Trigonal LiLaPt2Al2 from first principles

This crystal was derived from MgLaPt2Al2 (P-3m1) by replacing Mg by Li.

Our DFT code relaxed the cell in r2SCAN, with our DFT code's soft PAW datasets, plane waves to 500 eV, Gaussian smearing of 0.1 eV. A copy was also relaxed with the hybrid HSE06 (our DFT code) and PBEsol (Quantum ESPRESSO).

Computing times, on virtual CPUs of a shared AMD EPYC server
Method | k-points | One run
r2SCAN (our DFT code) | 10×10×5 | 35 s on 1 CPU
r2SCAN (VASP) | 10×10×5 | not given
PBEsol (Quantum ESPRESSO) | 10×10×5 | not given
LAK (VASP) | 10×10×5 | not given
SCAN+rVV10 (VASP) | 10×10×5 | not given
HSE06 (our DFT code) | 8×8×4 | 53 s on 2 CPUs
One run is the wall time to compute the 6-atom cell from scratch, at fixed geometry with those k-points, plus any analysis of its bands, orbitals and charges, which differs between methods.

HSE06 tends to make a metal's bands too wide and its moments too large, so a GGA is often nearer to measurement. The density of states is a broadened average over interpolated bands, and can be 20% or more from the value at the Fermi level itself.

data_LiLaPt2Al2
_symmetry_space_group_name_H-M 'P-3m1'
_symmetry_Int_Tables_number 164
_cell_length_a 4.333
_cell_length_b 4.333
_cell_length_c 6.975
_cell_angle_alpha 90
_cell_angle_beta 90
_cell_angle_gamma 120
loop_
_atom_site_label
_atom_site_fract_x
_atom_site_fract_y
_atom_site_fract_z
Li1 0 0 0.5
Al1 0.6667 0.3333 0.3471
La1 0 0 0
Pt1 0.3333 0.6667 0.2876

Property | Method and value
Formation energy (eV/atom) | r2SCAN gives −1.048, HSE06 gives −1.076, PBEsol gives −0.934
Volume per atom (Å³) | r2SCAN gives 18.91, HSE06 gives 18.90, PBEsol gives 18.46
Density of states at E_F (states/eV per atom) | r2SCAN gives 0.61, HSE06 gives 0.60, PBEsol gives 0.63
Highest phonon at Γ (cm⁻¹) | HSE06 gives 411

It has no band gap in r2SCAN. It has none in HSE06 either. RPA@r2SCAN in the program VASP has no result, as it didn't converge within the allowed steps.

At 0 K, the machine-learned potential PET-MAD-S 1.6 finds no imaginary vibration in a supercell of 48 atoms.